Computed properties of Ge2SeS3 (Pmc21)

Ge2SeS3 was built from PbSe2 (I4/mcm) by replacing 75% of the Se by S in an ordered pattern, then rearranging the S and Se atoms into a pattern of space group Pmc21, then replacing Pb by Ge.

r2SCAN: meta-GGA DFT (VASP), gave the structure
PBEsol: plane-wave DFT (GPAW), relaxed for itself
PET-OMat-S: machine-learned potential, relaxed for itself

Computing times, on virtual CPUs of a shared AMD EPYC server
Method | k-points | One run
r2SCAN (VASP) | 5×5×4 | not given
PBEsol (GPAW) | 5×5×4 | 3.7 min on 2 CPUs
LAK (VASP) | 5×5×4 | not given
HSE06 (VASP) | 6×6×6 | not given
PET-OMat-S | n/a | under 1 s on 1 CPU
One run is the wall time to compute the 12-atom cell from scratch, at fixed geometry with those k-points, plus any analysis of its bands, orbitals and charges, which differs between methods. HSE06 (VASP) takes its exact exchange from every second k-point along each axis.

A machine-learned potential finds that this structure, once disturbed, distorts and gains at least 51 meV per atom. The formation energy's elemental references include the S8 molecule. Optical values are for the mean permittivity over polarisations, from direct transitions, broadened by 0.1 eV or more, and lack excitons, local fields and phonons. They have a k-mesh of their own (8×8×6), which can leave them a few per cent off.

The crystal is orthorhombic (Pmc21). Its primitive cell in extended XYZ format, in Å:
12
Lattice="-6.1678 -0.007 0 0.0069 -6.1236 0 0 0 6.8119" pbc="T T T"
S -2.395 -5.118 0
S -5.618 -2.145 3.406
S -0.844 -3.661 3.406
S -3.634 -5.204 3.406
S -0.689 -2.054 0
S -2.244 -0.601 3.406
Se -3.924 -0.651 0
Se -5.331 -3.714 0
Ge -0.069 -0.331 5.08
Ge -3.019 -3.396 1.732
Ge -0.069 -0.331 1.732
Ge -3.019 -3.396 5.08

Formation energy (eV/atom): r2SCAN gives 0.020, PBEsol gives −0.081, PET-OMat-S gives −0.008
Volume per atom (Å³): r2SCAN gives 21.44, PBEsol gives 19.63, PET-OMat-S gives 21.18
Reflectance at 589 nm (%): r2SCAN gives 38.9, PBEsol gives 48.9
Refractive index at 589 nm: r2SCAN gives 3.94, PBEsol gives 4.65

It has no band gap in r2SCAN, and the states at the Fermi level are mainly S p, Ge p and Se p.

At 0 K, PET-OMat-S finds it unstable, with imaginary vibration at the zone centre (down to 38i cm⁻¹).